Computed properties of CaCdMg4Cu4 (P-1)

This crystal was derived from CaMg2Cu2 (C2/m) by replacing 50% of the Ca by Sc in an ordered pattern, then replacing Sc by Cd.

Our DFT code relaxed the cell in PBEsol, with our DFT code's soft PAW datasets, plane waves to 420 eV, Gaussian smearing of 0.1 eV. A copy was also relaxed with the hybrid HSE06 (our DFT code), the machine-learned potential PET-OMat-S and the hybrid HSE12s (our DFT code).

Computing times, on virtual CPUs of a shared AMD EPYC server
Method | k-points | One run
PBEsol (our DFT code) | 6×5×5 | 66 s on 1 CPU
r2SCAN (VASP) | 6×5×5 | not given
HSE06 (our DFT code) | 6×5×5 | 89 s on 6 CPUs
HSE12s (our DFT code) | 6×5×5 | 88 s on 6 CPUs
PET-OMat-S | n/a | under 1 s on 1 CPU
One run is the wall time to compute the 10-atom cell from scratch, at fixed geometry with those k-points, plus any analysis of its bands, orbitals and charges, which differs between methods.

The cell's proportions changed by 47% as it relaxed. HSE06 tends to make a metal's bands too wide and its moments too large, so a GGA is often nearer to measurement. HSE12s tends to make a metal's bands too wide and its moments too large, so a GGA is often nearer to measurement. HSE12s is a refit of the screened hybrid HSE06, with more exact exchange of half the range. The density of states is a broadened average over interpolated bands, and can be 20% or more from the value at the Fermi level itself.

The crystal is triclinic (P-1). Its primitive cell in POSCAR format:
CaCdMg4Cu4
1.0
5.5787 -1.7913 0.3978
-1.2861 2.962 5.2056
-0.9434 -3.3244 5.5737
Mg Cd Ca Cu
4 1 1 4
Direct
0.7547 0.5199 0.9827
0.7151 0.9297 0.4609
0.2453 0.4801 0.0173
0.2849 0.0703 0.5391
0 0 0
0 0.5 0.5
0.5326 0.6302 0.2801
0.5881 0.9675 0.847
0.4674 0.3698 0.7199
0.4119 0.0325 0.153

Method | Formation energy (eV/atom) | Volume per atom (Å³) | Bulk modulus (GPa) | Density of states at E_F (states/eV per atom)
PBEsol | −0.033 | 18.74 | n/a | 0.43
HSE06 | −0.044 | 19.71 | n/a | 0.37
PET-OMat-S | −0.062 | 19.39 | 51 | n/a
HSE12s | n/a | 19.94 | n/a | 0.38

It has no band gap in PBEsol. It has none in HSE06 or HSE12s either.

At 0 K, PET-OMat-S finds no imaginary vibration in a supercell of 80 atoms.